Relaxed structures: SrAg2Si2

In SrAg2Si2, every Si atom was replaced by Ge or Sn. Each began in the structure of SrAg2Si2, and the atoms and the lattice relaxed within its symmetry.

SrAg2Si2 (I4/mmm), relaxed in rev-vdW-DF2 (CP2K):
{"group": "I4/mmm", "cell": {"a": 4.402, "c": 10.503}, "sites": [["Ag", "4d", 0, 0.5, 0.25], ["Si", "4e", 0, 0, 0.3892], ["Sr", "2a", 0, 0, 0]]}

SrAg2Ge2 (I4/mmm), relaxed in PBEsol (VASP):
{"group": "I4/mmm", "cell": {"a": 4.419, "c": 10.674}, "sites": [["Ag", "4d", 0, 0.5, 0.25], ["Ge", "4e", 0, 0, 0.3846], ["Sr", "2a", 0, 0, 0]]}

SrAg2Ge2 (I4/mmm), relaxed in LDA (GPAW):
{"group": "I4/mmm", "cell": {"a": 4.373, "c": 10.532}, "sites": [["Ag", "4d", 0, 0.5, 0.25], ["Ge", "4e", 0, 0, 0.3838], ["Sr", "2a", 0, 0, 0]]}

SrAg2Ge2 (I4/mmm), relaxed in rev-vdW-DF2 (CP2K):
{"group": "I4/mmm", "cell": {"a": 4.52, "c": 10.835}, "sites": [["Ag", "4d", 0, 0.5, 0.25], ["Ge", "4e", 0, 0, 0.3847], ["Sr", "2a", 0, 0, 0]]}

SrAg2Sn2 (I4/mmm), relaxed in PBEsol (VASP):
{"group": "I4/mmm", "cell": {"a": 4.654, "c": 11.468}, "sites": [["Ag", "4d", 0, 0.5, 0.25], ["Sn", "4e", 0, 0, 0.3775], ["Sr", "2a", 0, 0, 0]]}

SrAg2Sn2 (I4/mmm), relaxed in rev-vdW-DF2 (CP2K):
{"group": "I4/mmm", "cell": {"a": 4.759, "c": 11.747}, "sites": [["Ag", "4d", 0, 0.5, 0.25], ["Sn", "4e", 0, 0, 0.3787], ["Sr", "2a", 0, 0, 0]]}

SrAg2Ge2 (I4/mmm), held on the lattice of SrAg2Si2, relaxed in PBEsol (VASP):
{"group": "I4/mmm", "cell": {"a": 4.342, "c": 10.375}, "sites": [["Ag", "4d", 0, 0.5, 0.25], ["Ge", "4e", 0, 0, 0.3846], ["Sr", "2a", 0, 0, 0]]}

SrAg2Ge2 (I4/mmm), held on the lattice of SrAg2Si2, relaxed in LDA (GPAW):
{"group": "I4/mmm", "cell": {"a": 4.303, "c": 10.266}, "sites": [["Ag", "4d", 0, 0.5, 0.25], ["Ge", "4e", 0, 0, 0.3839], ["Sr", "2a", 0, 0, 0]]}

SrAg2Ge2 (I4/mmm), held on the lattice of SrAg2Si2, relaxed in r2SCAN (VASP):
{"group": "I4/mmm", "cell": {"a": 4.39, "c": 10.483}, "sites": [["Ag", "4d", 0, 0.5, 0.25], ["Ge", "4e", 0, 0, 0.3857], ["Sr", "2a", 0, 0, 0]]}

SrAg2Ge2 (I4/mmm), held on the lattice of SrAg2Si2, relaxed in rev-vdW-DF2 (CP2K):
{"group": "I4/mmm", "cell": {"a": 4.402, "c": 10.503}, "sites": [["Ag", "4d", 0, 0.5, 0.25], ["Ge", "4e", 0, 0, 0.3851], ["Sr", "2a", 0, 0, 0]]}
